Computed properties of MgCu4P2 (R-3m)

The starting structure is a calculated one from the Alexandria database (agm005856889).

How was it computed?
r2SCAN: meta-GGA DFT (VASP), gave the structure
SevenNet-0: machine-learned potential, relaxed for itself

Computing times, on virtual CPUs of a shared Intel Xeon server
Method | k-points | One run
r2SCAN (VASP) | 11×11×11 | not given
r2SCAN (GPAW) | 11×11×11 | 7.1 min on 8 CPUs
HSE06 (VASP) | 10×10×10 | not given
SevenNet-0 | n/a | under 1 s on 1 CPU
One run is the wall time to compute the 7-atom cell from scratch, at fixed geometry with those k-points, plus any analysis of its bands, orbitals and charges, which differs between methods. HSE06 (VASP) takes its exact exchange from every second k-point along each axis.

A machine-learned potential finds that this structure, once disturbed, distorts and gains at least 14 meV per atom. The formation energy's elemental references include orthorhombic P. The density of states is a broadened average over interpolated bands, and can be 20% or more from the value at the Fermi level itself.

Where are the atoms?
The crystal is trigonal (R-3m). Its primitive cell in JSON:
{"lattice_angstrom": [[-1.9823, 0.0, -3.4335], [-1.9823, 0.0, 3.4335], [1.9823, 7.0124, 1.1445]], "species": ["Mg", "P", "P", "Cu", "Cu", "Cu", "Cu"], "fractional": [[0.0, 0.0, 0.0], [0.5099, 0.255, 0.7649], [0.4901, 0.745, 0.2351], [0.2869, 0.1434, 0.4303], [0.7131, 0.8566, 0.5697], [0.8442, 0.4221, 0.2664], [0.1558, 0.5779, 0.7336]]}

What does the calculation predict?
Property | Method and value
Formation energy (eV/atom) | r2SCAN gives −0.208, SevenNet-0 gives −0.200
Volume per atom (Å³) | r2SCAN gives 13.64, SevenNet-0 gives 13.77
Bulk modulus (GPa) | SevenNet-0 gives 113
Density of states at E_F (states/eV per atom) | r2SCAN gives 0.14

It has no band gap in r2SCAN, and the states at the Fermi level are mainly Cu d and P p. It has none in HSE06 either.

What is known of its stability?
At 0 K, SevenNet-0 finds a vibration that is very soft or unstable.